Relaxed structures: Ge3Si3N8

One point defect at a time was put into Ge3Si3N8: Si vacancy (site 1 of 3); Si vacancy (site 3 of 3). The perfect cell has 28 atoms. Its lattice was held, and the atoms relaxed.

A neutral Si vacancy (site 1 of 3) in Ge3Si3N8 (Pm), 28-atom cell, spin-polarized, relaxed in PBEsol (Quantum ESPRESSO):
27
Lattice="0 -5.9903 0 7.8166 0 -0.0102 3.8995 2.9951 6.8106" pbc="T T T"
N 5.444 -3.005 0.111
N 5.444 0.01 0.111
Ge 5.375 -1.498 1.133
Ge 5.402 -4.493 1.172
Ge 2.215 -1.498 1.573
Ge 2.278 -4.493 1.728
N 1.333 -2.987 2.085
N 1.333 -0.008 2.085
N 6.844 -4.493 2.332
N 3.911 -1.498 2.276
N 6.816 -1.498 2.289
N 3.996 -4.493 2.357
Si 7.586 -2.985 2.803
Si 7.586 -0.01 2.803
Si 4.024 -1.498 4.019
N 4.913 -2.856 4.531
N 7.847 -2.935 4.511
N 4.913 -0.139 4.531
N 7.847 -0.06 4.511
N 10.254 -1.498 4.704
N 10.099 1.498 4.662
Si 9.465 -2.999 5.175
Si 9.465 0.004 5.175
Ge 6.365 -2.969 5.601
Ge 6.365 -0.026 5.601
N 6.385 1.498 6.584
N 6.41 -1.498 6.694

A neutral Si vacancy (site 3 of 3) in Ge3Si3N8 (Pm), 28-atom cell, relaxed in PBEsol (Quantum ESPRESSO) (doubtful: the cell, or its vacuum, may be too small for this result):
27
Lattice="0 -5.9903 0 7.8166 0 -0.0102 3.8995 2.9951 6.8106" pbc="T T T"
N 5.47 -2.995 0.053
N 5.269 0 0.195
Ge 5.336 -4.416 1.132
Ge 5.336 -1.574 1.132
Ge 2.183 -4.495 1.659
Ge 2.183 -1.495 1.659
N 1.272 -2.995 2.105
N 1.318 0 2.183
N 3.891 -4.508 2.294
N 6.769 -4.509 2.319
N 3.891 -1.482 2.294
N 6.769 -1.481 2.319
Si 7.51 -2.995 2.794
Si 7.546 0 2.856
Si 4.273 -1.542 3.944
Si 4.273 1.542 3.944
N 5.202 -2.995 4.276
N 7.828 -2.995 4.512
N 7.717 0 4.525
N 4.735 0 4.594
N 2.832 -3.701 4.663
N 2.832 -2.29 4.663
Si 9.249 -2.995 5.347
Ge 6.342 0 5.631
Ge 6.388 -2.995 5.656
N 6.252 -1.503 6.652
N 6.252 1.503 6.652
